Crystal record: Co2PtNi (Cm)

The starting structure is that of Ni (Fm-3m), with 1/2 of the Ni replaced by Co and 1/4 of the Ni replaced by Pt in one ordered arrangement.

How was it computed?
PBEsol: plane-wave DFT (VASP), gave the structure
PET-OMat-S: machine-learned potential, relaxed for itself
LAK: meta-GGA DFT (VASP), at the PBEsol geometry

Computing times, on virtual CPUs of a shared Intel Xeon server
Method | k-points | One run
PBEsol (VASP) | 14×14×8 | 2.5 min on 6 CPUs
LAK (VASP) | 14×14×8 | 21 min on 6 CPUs
PET-OMat-S | n/a | under 1 s on 1 CPU
One run is the wall time to compute the 4-atom cell from scratch, at fixed geometry with those k-points, plus any analysis of its bands, orbitals and charges, which differs between methods.

The Fermi velocity is from interpolated bands, which at times puts it 10 to 20% too low. The density of states is a broadened average over interpolated bands, and can be 20% or more from the value at the Fermi level itself. Bulk Co2PtNi was computed with parallel spins. At its relaxed geometry under PBEsol, the lower of two antiparallel starts ends about 55 meV per magnetic atom higher, and no other order was tried.

Where are the atoms?
The crystal is monoclinic (Cm). Its primitive cell in fractional coordinates:
a, b, c = 4.382, 4.382, 4.412 Å; α, β, γ = 100.13°, 100.13°, 34.28°
Co 0.0037 0.0037 0.0146
Co 0.7484 0.7484 0.2497
Ni 0.4963 0.4963 0.4846
Pt 0.2515 0.2515 0.7511

What does the calculation predict?
Property | PBEsol | PET-OMat-S | LAK
Formation energy (eV/atom) | −0.025 | −0.040 | n/a
Spin moment per atom (μB) | 1.09 | n/a | 1.25
Volume per atom (Å³) | 11.73 | 12.20 | n/a
Bulk modulus (GPa) | n/a | 169 | n/a
Density of states at E_F (states/eV per atom) | 1.14 | n/a | 0.84
Mean Fermi velocity (10⁵ m/s) | 2.9 | n/a | 3.4

It has no band gap in PBEsol, and the states at the Fermi level are mainly Co d and Ni d.

What is known of its stability?
At 0 K, PET-OMat-S finds no imaginary vibration in a supercell of 32 atoms.